Orthorhombic Ti3Ru2NiGa2Al from first principles

Ti3Ru2NiGa2Al was built from Ti3Ir2NiGa2Al (Amm2) by replacing Ir by Ru.

How was it computed?
Structure relaxed by r2SCAN in the program VASP. Relaxed separately: the machine-learned potential SevenNet-0.

Computing times, on virtual CPUs of a shared Intel Xeon server
Method | k-points | One run
r2SCAN (VASP) | 11×5×5 | not given
r2SCAN (GPAW) | 11×5×5 | 2.5 min on 8 CPUs
SevenNet-0 | n/a | under 1 s on 1 CPU
One run is the wall time to compute the 9-atom cell from scratch, at fixed geometry with those k-points, plus any analysis of its bands, orbitals and charges, which differs between methods.

The properties listed below are for a state with no moment on Ni. The density of states is a broadened average over interpolated bands, and can be 20% or more from the value at the Fermi level itself.

Where are the atoms?
data_Ti3Ru2NiGa2Al
_symmetry_space_group_name_H-M 'Amm2'
_symmetry_Int_Tables_number 38
_cell_length_a 3.067
_cell_length_b 12.141
_cell_length_c 7.036
_cell_angle_alpha 90
_cell_angle_beta 90
_cell_angle_gamma 90
loop_
_atom_site_label
_atom_site_fract_x
_atom_site_fract_y
_atom_site_fract_z
Al1 0.5 0 0.6436
Ti1 0 0 0.9961
Ti2 0 0.301 0.0784
Ni1 0 0 0.382
Ga1 0.5 0.1339 0.2525
Ru1 0.5 0.3368 0.3804

What is known of its stability?
At 0 K, SevenNet-0 finds no imaginary vibration in a supercell of 36 atoms.

What does the calculation predict?
Property | Method and value
Formation energy (eV/atom) | r2SCAN gives −0.617, SevenNet-0 gives −0.650
Volume per atom (Å³) | r2SCAN gives 14.55, SevenNet-0 gives 14.81
Bulk modulus (GPa) | SevenNet-0 gives 151
Density of states at E_F (states/eV per atom) | r2SCAN gives 0.67

It has no band gap in r2SCAN, and the states at the Fermi level are mainly Ti d and Ru d.